Relaxed structures: VPt3

In VPt3, every Pt atom was replaced by Pd or Ir. Each began in the structure of VPt3, and the atoms and the lattice relaxed within its symmetry.

VPt3 (Pm-3m), spin-polarized, relaxed in revPBE (GPAW):
{"group": "Pm-3m", "cell": {"a": 3.936}, "sites": [["Pt", "3c", 0, 0.5, 0.5], ["V", "1a", 0, 0, 0]]}

VPt3 (Pm-3m), spin-polarized, relaxed in SCAN (VASP):
{"group": "Pm-3m", "cell": {"a": 3.855}, "sites": [["Pt", "3c", 0, 0.5, 0.5], ["V", "1a", 0, 0, 0]]}

VPd3 (Pm-3m), spin-polarized, relaxed in revPBE (GPAW):
{"group": "Pm-3m", "cell": {"a": 3.923}, "sites": [["Pd", "3c", 0, 0.5, 0.5], ["V", "1a", 0, 0, 0]]}

VPd3 (Pm-3m), spin-polarized, relaxed in SCAN (VASP):
{"group": "Pm-3m", "cell": {"a": 3.856}, "sites": [["Pd", "3c", 0, 0.5, 0.5], ["V", "1a", 0, 0, 0]]}

VIr3 (Pm-3m), relaxed in revPBE (GPAW):
{"group": "Pm-3m", "cell": {"a": 3.844}, "sites": [["Ir", "3c", 0, 0.5, 0.5], ["V", "1a", 0, 0, 0]]}

VIr3 (Pm-3m), relaxed in SCAN (VASP):
{"group": "Pm-3m", "cell": {"a": 3.759}, "sites": [["Ir", "3c", 0, 0.5, 0.5], ["V", "1a", 0, 0, 0]]}

VIr3 (Pm-3m), held on the lattice of VPt3, relaxed in PBEsol (VASP):
{"group": "Pm-3m", "cell": {"a": 3.868}, "sites": [["Ir", "3c", 0, 0.5, 0.5], ["V", "1a", 0, 0, 0]]}

VIr3 (Pm-3m), held on the lattice of VPt3, relaxed in revPBE (GPAW):
{"group": "Pm-3m", "cell": {"a": 3.936}, "sites": [["Ir", "3c", 0, 0.5, 0.5], ["V", "1a", 0, 0, 0]]}

VIr3 (Pm-3m), held on the lattice of VPt3, relaxed in SCAN (VASP):
{"group": "Pm-3m", "cell": {"a": 3.855}, "sites": [["Ir", "3c", 0, 0.5, 0.5], ["V", "1a", 0, 0, 0]]}
